Computed properties of Sr2CdB2O6 (C2/m)

Sr2CdB2O6 was modelled from Ba2CdB2O6 (C2/m) by replacing Ba by Sr.

Method
Structure relaxed by HSE06 in our DFT code. Also run on that structure: G0W0@HSE06 (VASP). Relaxed separately: r2SCAN (our DFT code).

Computing times, on virtual CPUs of a shared AMD EPYC server
Method | k-points | One run
HSE06 (our DFT code) | 5×5×4 | 63 s on 2 CPUs
r2SCAN (our DFT code) | 5×5×4 | 45 s on 1 CPU
SCAN+rVV10 (VASP) | 5×5×4 | not given
SCAN (VASP) | 5×5×4 | not given
HISS (our DFT code) | 3×3×3 | 50 s on 1 CPU
G0W0@HSE06 (VASP) | 3×3×3 | not given
evGW0@r2SCAN (VASP) | 3×3×3 | not given
G0W0+BSE (VASP) | 5×5×4 | not given
One run is the wall time to compute the 11-atom cell from scratch, at fixed geometry with those k-points, plus any analysis of its bands, orbitals and charges, which differs between methods. Semilocal runs correct the energies, forces and stresses of HISS (our DFT code) for a coarse k-mesh, and a single run's time leaves them out. The time of a method with +BSE in its name includes its semilocal bands and screening, but not the run whose gap it borrows.

The G0W0@HSE06 gap is rough, as its basis and k-mesh aren't fully converged.

Structure
The crystal is monoclinic (C2/m). Its primitive cell in JSON:
{"lattice_angstrom": [[4.6486, -2.611, -0.006], [4.6486, 2.611, -0.006], [-3.0151, 0.0, 5.6288]], "species": ["B", "B", "O", "O", "O", "O", "O", "O", "Cd", "Sr", "Sr"], "fractional": [[0.4536, 0.4536, 0.2483], [0.5464, 0.5464, 0.7517], [0.2878, 0.2878, 0.1495], [0.7122, 0.7122, 0.8505], [0.768, 0.3149, 0.2965], [0.232, 0.6851, 0.7035], [0.6851, 0.232, 0.7035], [0.3149, 0.768, 0.2965], [0.0, 0.0, 0.0], [0.2044, 0.2044, 0.6884], [0.7956, 0.7956, 0.3116]]}

Stability
At 0 K, HSE06 finds no imaginary vibration at the zone centre.

Properties
Property | HSE06 | G0W0@HSE06 | r2SCAN
Band gap (eV) | 4.93 | 5.88 | 3.90
Formation energy (eV/atom) | −2.564 | n/a | −2.715
Volume per atom (Å³) | 12.41 | n/a | 12.36
Harmonic-mean electron mass (m_e) | n/a | n/a | 0.458

In HSE06 the gap is nearly direct. The self-consistent evGW0@r2SCAN in the program VASP gives a band gap of 5.74 eV. Excitons were added by the Bethe-Salpeter equation (G0W0+BSE, in VASP), on PBEsol bands moved rigidly to the gap of G0W0@HSE06. The equation's k-mesh and limited bands can put its refractive index 5% off, or 10% near the absorption edge. Too narrow a borrowed gap puts the excitons too low by as much, and an index too high. In G0W0+BSE, the mean refractive index at 589 nm is 1.83.